CaGe2Si2 (P63/mmc)

This crystal was built from CaAl2Si2 (P63/mmc) by replacing Al by Ge.

How was it computed?
Structure relaxed by PBEsol in our DFT code. Relaxed separately: the machine-learned potential PET-OMAD-S.

Computing times, on virtual CPUs of a shared AMD EPYC server
Method | k-points | One run
PBEsol (our DFT code) | 9×9×2 | 26 s on 1 CPU
MS0 (VASP) | 9×9×2 | not given
r2SCAN (VASP) | 9×9×2 | not given
HSE06 (our DFT code) | 9×9×2 | 46 s on 4 CPUs
HISS (our DFT code) | 9×9×2 | 48 s on 4 CPUs
PET-OMAD-S | n/a | under 1 s on 1 CPU
One run is the wall time to compute the 10-atom cell from scratch, at fixed geometry with those k-points, plus any analysis of its bands, orbitals and charges, which differs between methods.

The cell's proportions changed by 28% as it relaxed. PBEsol: This metal's shear constants change too much with the k-mesh or smearing to give. The resistivity is only the part that phonons cause in a perfect, ordered crystal, by the Boltzmann equation with harmonic phonons and no thermal expansion. In tests, half of 74 compounds measured 1.1 to 2 times r2SCAN's value, or 1.2 to 2.1 times PBEsol's, in part from their defects. A quarter measured more, carbides often several times as much, and a few about a third less than was computed. The mean over directions is the inverse of the mean conductivity, and is near a polycrystal's value.

Where are the atoms?
The crystal is hexagonal (P63/mmc). Its primitive cell in extended XYZ format, in Å:
10
Lattice="4.44 0 0 -2.22 3.8451 0 0 0 11.634" pbc="T T T"
Ge 0 2.563 1.158
Ge 2.22 1.282 10.476
Ge 2.22 1.282 6.975
Ge 0 2.563 4.659
Si 0 2.563 7.108
Si 2.22 1.282 4.526
Si 2.22 1.282 1.291
Si 0 2.563 10.343
Ca 0 0 2.909
Ca 0 0 8.726

What is known of its stability?
At 0 K, PBEsol finds no imaginary vibration in a supercell of 320 atoms.

What does the calculation predict?
Formation energy (eV/atom): PBEsol gives −0.151, PET-OMAD-S gives −0.177
Volume per atom (Å³): PBEsol gives 19.86, PET-OMAD-S gives 20.04
Resistivity from phonons at 300 K (mean over directions), in μΩ cm: PBEsol gives 41.2
Bulk modulus (GPa): PBEsol gives 58, PET-OMAD-S gives 62

It has no band gap in PBEsol, and the states at the Fermi level are mainly Si p and Ge p. It has none in HSE06 or HISS either.